MgCoTe2 (P-4m2)

This crystal was derived from MgMnTe2 (P-4m2) by replacing Mn by Co.

How was it computed?
The geometry is from PBEsol (VASP, 500 eV cutoff) under symmetry constraints. Single-point runs followed with r2SCAN (VASP) and the hybrid HSE06 (VASP). Values from the machine-learned potential MACE-MPA-0 follow a separate relaxation.

Computing times, on virtual CPUs of a shared server
Method | k-points | One run
PBEsol (VASP) | 8×8×6 | 2.5 min on 1 CPU
r2SCAN (VASP) | 8×8×6 | 13 min on 1 CPU
HSE06 (VASP) | 5×5×3 | 8.5 min on 4 CPUs
MACE-MPA-0 | n/a | under 1 s on 1 CPU
One run is the wall time to compute the 4-atom cell from scratch, at fixed geometry with those k-points, plus any analysis of its bands, orbitals and charges, which differs between methods.

The density of states is a broadened average over interpolated bands, and can be 20% or more from the value at the Fermi level itself. The Fermi velocity is from interpolated bands, which at times puts it 10 to 20% too low. Bulk MgCoTe2 was computed with parallel spins. At its relaxed geometry under PBEsol, the lower of two antiparallel starts ends about 100 meV per magnetic atom lower, so the moment, gap and stability given are not the ground state's.

Where are the atoms?
The crystal is tetragonal (P-4m2). Its primitive cell in extended XYZ format, in Å:
4
Lattice="4.3325 0 0 0 4.3325 0 0 0 5.8392" pbc="T T T"
Mg 0 0 0
Co 2.166 2.166 2.92
Te 0 2.166 1.747
Te 2.166 0 4.092

What is known of its stability?
At 0 K, local-orbital revPBE in the program SIESTA finds no imaginary vibration at the zone centre.

What does the calculation predict?
Property | Method and value
Formation energy (eV/atom) | PBEsol gives −0.153, MACE-MPA-0 gives −0.259
Spin moment per atom (μB) | PBEsol gives 0.30, r2SCAN gives 0.70, HSE06 gives 0.75
Volume per atom (Å³) | PBEsol gives 27.40, MACE-MPA-0 gives 29.74
Bulk modulus (GPa) | MACE-MPA-0 gives 38
Density of states at E_F (states/eV per atom) | PBEsol gives 0.97, r2SCAN gives 0.35
Mean Fermi velocity (10⁵ m/s) | PBEsol gives 3.1, r2SCAN gives 2.2

It has no band gap in PBEsol, and the states at the Fermi level are mainly Co d. With 11×11×8 k-points in place of 8×8×6, PBEsol gives a spin moment per atom of 0.20 μB.